Relaxed structures: CdI2

Sheets with different numbers of (0001) layers were taken from layered CdI2, stacked as in the bulk. Each sheet stands free in vacuum, and its atoms and in-plane lattice relaxed.

CdI2 (P-3m1), relaxed in HSE06+D3 (VASP):
{"group": "P-3m1", "cell": {"a": 4.276, "c": 56.45}, "sites": [["Cd", "1a", 0, 0, 0], ["Cd", "1b", 0, 0, 0.5], ["Cd", "2c", 0, 0, 0.25], ["Cd", "2d", "1/3", "2/3", 0.125], ["Cd", "2d", "1/3", "2/3", 0.375], ["I", "2c", 0, 0, 0.0948], ["I", "2c", 0, 0, 0.3448], ["I", "2d", "1/3", "2/3", 0.2198], ["I", "2d", "1/3", "2/3", 0.4698], ["I", "2d", "1/3", "2/3", 0.5948], ["I", "2d", "1/3", "2/3", 0.7198], ["I", "2d", "1/3", "2/3", 0.8448], ["I", "2d", "1/3", "2/3", 0.9698]]}

CdI2 (P-3m1), relaxed in rVV10 (our DFT code):
{"group": "P-3m1", "cell": {"a": 4.313, "c": 54.501}, "sites": [["Cd", "1a", 0, 0, 0], ["Cd", "1b", 0, 0, 0.5], ["Cd", "2c", 0, 0, 0.25], ["Cd", "2d", "1/3", "2/3", 0.125], ["Cd", "2d", "1/3", "2/3", 0.375], ["I", "2c", 0, 0, 0.0929], ["I", "2c", 0, 0, 0.3429], ["I", "2d", "1/3", "2/3", 0.2179], ["I", "2d", "1/3", "2/3", 0.4679], ["I", "2d", "1/3", "2/3", 0.5929], ["I", "2d", "1/3", "2/3", 0.7179], ["I", "2d", "1/3", "2/3", 0.8429], ["I", "2d", "1/3", "2/3", 0.9679]]}

CdI2 (P-3m1), relaxed in LDA (CP2K):
{"group": "P-3m1", "cell": {"a": 4.2, "c": 53.743}, "sites": [["Cd", "1a", 0, 0, 0], ["Cd", "1b", 0, 0, 0.5], ["Cd", "2c", 0, 0, 0.25], ["Cd", "2d", "1/3", "2/3", 0.125], ["Cd", "2d", "1/3", "2/3", 0.375], ["I", "2c", 0, 0, 0.0932], ["I", "2c", 0, 0, 0.3432], ["I", "2d", "1/3", "2/3", 0.2182], ["I", "2d", "1/3", "2/3", 0.4683], ["I", "2d", "1/3", "2/3", 0.5933], ["I", "2d", "1/3", "2/3", 0.7183], ["I", "2d", "1/3", "2/3", 0.8433], ["I", "2d", "1/3", "2/3", 0.9683]]}

A sheet of CdI2 (P-3m1), 1 layer, relaxed in HSE06+D3 (VASP):
3
Lattice="4.2742 0 0 -2.1371 3.7015 0 0 0 16.5007" pbc="T T F"
I 2.137 1.234 6.536
Cd 0 0 8.25
I 0 2.468 9.965

A sheet of CdI2 (P-3m1), 1 layer, relaxed in rVV10 (our DFT code):
3
Lattice="4.3024 0 0 -2.1512 3.726 0 0 0 16.5007" pbc="T T F"
I 2.151 1.242 6.493
Cd 0 0 8.25
I 0 2.484 10.008

A sheet of CdI2 (P-3m1), 1 layer, relaxed in r2SCAN+D3(BJ) (our DFT code):
3
Lattice="4.258 0 0 -2.129 3.6875 0 0 0 16.5007" pbc="T T F"
I 2.129 1.229 6.528
Cd 0 0 8.25
I 0 2.458 9.973

A sheet of CdI2 (P-3m1), 1 layer, relaxed in LDA (CP2K):
3
Lattice="4.1879 0 0 -2.0939 3.6268 0 0 0 16.5007" pbc="T T F"
I 2.094 1.209 6.54
Cd 0 0 8.25
I 0 2.418 9.961

A sheet of CdI2 (P-3m1), 2 layers, relaxed in HSE06+D3 (VASP):
6
Lattice="4.2772 0 0 -2.1386 3.7041 0 0 0 23.3117" pbc="T T F"
I 2.139 1.235 6.433
Cd 0 0 8.145
I 0 2.469 9.85
I 0 0 13.462
Cd 2.139 1.235 15.167
I 0 2.469 16.879

A sheet of CdI2 (P-3m1), 2 layers, relaxed in rVV10 (our DFT code):
6
Lattice="4.3056 0 0 -2.1528 3.7287 0 0 0 23.3117" pbc="T T F"
I 2.153 1.243 6.477
Cd 0 0 8.232
I 0 2.486 9.988
I 0 0 13.324
Cd 2.153 1.243 15.079
I 0 2.486 16.835

A sheet of CdI2 (P-3m1), 2 layers, relaxed in r2SCAN+D3(BJ) (our DFT code):
6
Lattice="4.2567 0 0 -2.1284 3.6864 0 0 0 23.3117" pbc="T T F"
I 2.128 1.229 6.469
Cd 0 0 8.191
I 0 2.458 9.91
I 0 0 13.402
Cd 2.128 1.229 15.12
I 0 2.458 16.843

A sheet of CdI2 (P-3m1), 2 layers, relaxed in LDA (CP2K):
6
Lattice="4.1933 0 0 -2.0967 3.6315 0 0 0 23.3117" pbc="T T F"
I 2.097 1.211 6.585
Cd 0 0 8.292
I 0 2.421 10.002
I 0 0 13.309
Cd 2.097 1.211 15.019
I 0 2.421 16.726

A sheet of CdI2 (P-3m1), 4 layers, relaxed in HSE06+D3 (VASP):
12
Lattice="4.2813 0 0 -2.1406 3.7077 0 0 0 36.933" pbc="T T F"
I 2.141 1.236 6.253
Cd 0 0 7.963
I 0 2.472 9.666
I 0 0 13.279
Cd 2.141 1.236 14.98
I 0 2.472 16.68
I 2.141 1.236 20.254
Cd 0 0 21.953
I 0 2.472 23.654
I 0 0 27.267
Cd 2.141 1.236 28.97
I 0 2.472 30.68

A sheet of CdI2 (P-3m1), 4 layers, relaxed in rVV10 (our DFT code):
12
Lattice="4.3054 0 0 -2.1527 3.7286 0 0 0 36.933" pbc="T T F"
I 2.153 1.243 6.446
Cd 0 0 8.201
I 0 2.486 9.958
I 0 0 13.291
Cd 2.153 1.243 15.045
I 0 2.486 16.801
I 2.153 1.243 20.133
Cd 0 0 21.887
I 0 2.486 23.643
I 0 0 26.976
Cd 2.153 1.243 28.732
I 0 2.486 30.487

A sheet of CdI2 (P-3m1), 4 layers, relaxed in r2SCAN+D3(BJ) (our DFT code):
12
Lattice="4.256 0 0 -2.128 3.6858 0 0 0 36.933" pbc="T T F"
I 2.128 1.229 6.348
Cd 0 0 8.071
I 0 2.457 9.79
I 0 0 13.286
Cd 2.128 1.229 15.004
I 0 2.457 16.722
I 2.128 1.229 20.211
Cd 0 0 21.929
I 0 2.457 23.647
I 0 0 27.143
Cd 2.128 1.229 28.863
I 0 2.457 30.585

A sheet of CdI2 (P-3m1), 4 layers, relaxed in LDA (CP2K):
12
Lattice="4.1963 0 0 -2.0981 3.6341 0 0 0 36.933" pbc="T T F"
I 2.098 1.211 6.677
Cd 0 0 8.382
I 0 2.423 10.091
I 0 0 13.397
Cd 2.098 1.211 15.105
I 0 2.423 16.813
I 2.098 1.211 20.12
Cd 0 0 21.828
I 0 2.423 23.536
I 0 0 26.842
Cd 2.098 1.211 28.551
I 0 2.423 30.257
